Relaxed structures: In2GaSbAs2

One point defect at a time was put into In2GaSbAs2: Sb vacancy (next to 3 Ga and 1 In); Ga-on-Sb antisite (next to 3 Ga and 1 In); As interstitial. The perfect cell has 36 atoms. Its lattice was held, and the atoms relaxed.

In2GaSbAs2 (P3m1), relaxed in r2SCAN:
{"group": "P3m1", "cell": {"a": 4.327, "c": 21.246}, "sites": [["As", "1a", 0, 0, 0.9999], ["As", "1b", "1/3", "2/3", 0.3321], ["As", "1b", "1/3", "2/3", 0.8341], ["As", "1c", "2/3", "1/3", 0.1657], ["Ga", "1a", 0, 0, 0.3644], ["Ga", "1b", "1/3", "2/3", 0.7188], ["In", "1a", 0, 0, 0.8758], ["In", "1b", "1/3", "2/3", 0.2072], ["In", "1c", "2/3", "1/3", 0.0414], ["In", "1c", "2/3", "1/3", 0.5442], ["Sb", "1a", 0, 0, 0.4897], ["Sb", "1c", "2/3", "1/3", 0.6767]]}

A neutral Sb vacancy (next to 3 Ga and 1 In) in In2GaSbAs2 (P3m1), 36-atom cell, spin-polarized, relaxed in r2SCAN:
{"group": "P31m", "cell": {"a": 7.494, "c": 21.246}, "sites": [["As", "1a", 0, 0, 0.835], ["As", "2b", "1/3", "2/3", 0.8374], ["As", "3c", 0, 0.334, 0.173], ["As", "3c", 0, 0.3384, 0.6685], ["As", "3c", 0, 0.6677, 0.0042], ["Ga", "3c", 0, 0.3463, 0.2888], ["Ga", "3c", 0, 0.6741, 0.634], ["In", "1a", 0, 0, 0.3201], ["In", "1a", 0, 0, 0.9601], ["In", "2b", "1/3", "2/3", 0.472], ["In", "2b", "1/3", "2/3", 0.962], ["In", "3c", 0, 0.3359, 0.7937], ["In", "3c", 0, 0.6683, 0.129], ["Sb", "2b", "1/3", "2/3", 0.3354], ["Sb", "3c", 0, 0.7375, 0.508]]}

A neutral Sb vacancy (next to 3 Ga and 1 In) in In2GaSbAs2 (P3m1), 36-atom cell, spin-polarized, relaxed in PBE:
{"group": "P31m", "cell": {"a": 7.591, "c": 21.52}, "sites": [["As", "1a", 0, 0, 0.8349], ["As", "2b", "1/3", "2/3", 0.8374], ["As", "3c", 0, 0.3343, 0.1725], ["As", "3c", 0, 0.3384, 0.669], ["As", "3c", 0, 0.6678, 0.0038], ["Ga", "3c", 0, 0.3483, 0.2883], ["Ga", "3c", 0, 0.6743, 0.6341], ["In", "1a", 0, 0, 0.3188], ["In", "1a", 0, 0, 0.96], ["In", "2b", "1/3", "2/3", 0.4731], ["In", "2b", "1/3", "2/3", 0.9619], ["In", "3c", 0, 0.336, 0.794], ["In", "3c", 0, 0.6686, 0.1286], ["Sb", "2b", "1/3", "2/3", 0.3361], ["Sb", "3c", 0, 0.7411, 0.5084]]}

A neutral Ga-on-Sb antisite (next to 3 Ga and 1 In) in In2GaSbAs2 (P3m1), 36-atom cell, relaxed in r2SCAN:
{"group": "P31m", "cell": {"a": 7.494, "c": 21.246}, "sites": [["As", "1a", 0, 0, 0.8343], ["As", "2b", "1/3", "2/3", 0.8346], ["As", "3c", 0, 0.3332, 0.6677], ["As", "3c", 0, 0.3349, 0.1672], ["As", "3c", 0, 0.6668, 0.0005], ["Ga", "1a", 0, 0, 0.3214], ["Ga", "3c", 0, 0.3135, 0.2833], ["Ga", "3c", 0, 0.6669, 0.6354], ["In", "1a", 0, 0, 0.4444], ["In", "1a", 0, 0, 0.9591], ["In", "2b", "1/3", "2/3", 0.4553], ["In", "2b", "1/3", "2/3", 0.9593], ["In", "3c", 0, 0.3336, 0.7929], ["In", "3c", 0, 0.669, 0.1254], ["Sb", "2b", "1/3", "2/3", 0.3223], ["Sb", "3c", 0, 0.6751, 0.5101]]}

A neutral Ga-on-Sb antisite (next to 3 Ga and 1 In) in In2GaSbAs2 (P3m1), 36-atom cell, relaxed in PBE:
{"group": "P31m", "cell": {"a": 7.591, "c": 21.52}, "sites": [["As", "1a", 0, 0, 0.8344], ["As", "2b", "1/3", "2/3", 0.8346], ["As", "3c", 0, 0.333, 0.6679], ["As", "3c", 0, 0.3352, 0.1671], ["As", "3c", 0, 0.6668, 0.0004], ["Ga", "1a", 0, 0, 0.3218], ["Ga", "3c", 0, 0.3143, 0.2831], ["Ga", "3c", 0, 0.6667, 0.6355], ["In", "1a", 0, 0, 0.4446], ["In", "1a", 0, 0, 0.9591], ["In", "2b", "1/3", "2/3", 0.4555], ["In", "2b", "1/3", "2/3", 0.9593], ["In", "3c", 0, 0.3336, 0.793], ["In", "3c", 0, 0.6695, 0.1251], ["Sb", "2b", "1/3", "2/3", 0.3225], ["Sb", "3c", 0, 0.6753, 0.51]]}

A neutral As interstitial in In2GaSbAs2 (P3m1), 36-atom cell, relaxed in r2SCAN:
37
Lattice="-6.49 3.747 0 -6.49 -3.747 0 0 0 21.2457" pbc="T T T"
As -6.498 -3.687 0.023
As -8.645 0.06 0.023
As -4.327 0.088 0.078
In -10.817 -1.164 0.863
In -6.49 -1.199 0.867
In -2.163 -1.199 0.867
As -4.327 2.475 3.45
As -6.49 -1.301 3.475
As -8.653 2.446 3.475
In -10.817 1.196 4.323
In -6.468 1.2 4.278
In -2.185 1.2 4.278
As -10.817 1.078 6.94
As -6.446 1.125 6.891
As -2.208 1.125 6.891
Ga -8.585 -0.127 7.52
Ga -6.558 3.62 7.52
Ga -4.327 -0.207 7.587
Sb -8.348 -0.447 10.122
Sb -6.796 3.3 10.122
Sb -4.327 -0.542 10.247
In -4.327 2.129 10.649
In -6.341 -1.877 11.696
In -8.803 1.87 11.696
As -10.817 0.049 12.602
Sb -6.472 -1.03 14.427
Sb -2.182 -1.03 14.427
Sb -10.817 -0.971 14.925
Ga -8.574 -2.297 15.366
Ga -6.569 1.45 15.366
Ga -4.327 -2.163 15.557
As -8.641 -2.344 17.805
As -6.503 1.403 17.805
As -4.327 -2.258 17.959
In -6.494 -3.596 18.664
In -8.65 0.151 18.664
In -4.327 0.226 18.732

A neutral As interstitial in In2GaSbAs2 (P3m1), 36-atom cell, relaxed in PBE:
37
Lattice="-6.574 3.7955 0 -6.574 -3.7955 0 0 0 21.5204" pbc="T T T"
As -6.582 -3.735 0.024
As -8.758 0.06 0.024
As -4.383 0.083 0.077
In -10.957 -1.185 0.873
In -6.576 -1.215 0.882
In -2.189 -1.215 0.882
As -6.574 -1.305 3.524
As -8.765 2.49 3.524
As -4.383 2.511 3.494
In -6.554 1.228 4.342
In -2.211 1.228 4.342
In -10.957 1.216 4.371
As -10.957 1.121 7.027
As -6.533 1.168 6.999
As -2.232 1.168 6.999
Ga -8.709 -0.099 7.631
Ga -6.631 3.697 7.631
Ga -4.383 -0.181 7.667
Sb -8.467 -0.435 10.275
Sb -6.873 3.36 10.275
Sb -4.383 -0.566 10.361
In -4.383 2.134 10.761
In -6.427 -1.872 11.853
In -8.912 1.923 11.853
As -10.957 0.047 12.729
Sb -6.551 -1.073 14.619
Sb -2.214 -1.073 14.619
Sb -10.957 -1.007 15.089
Ga -8.686 -2.351 15.562
Ga -6.653 1.444 15.562
Ga -4.383 -2.226 15.753
As -8.757 -2.39 18.032
As -6.582 1.406 18.032
As -4.383 -2.311 18.184
In -6.581 -3.658 18.907
In -8.759 0.138 18.907
In -4.383 0.207 18.973
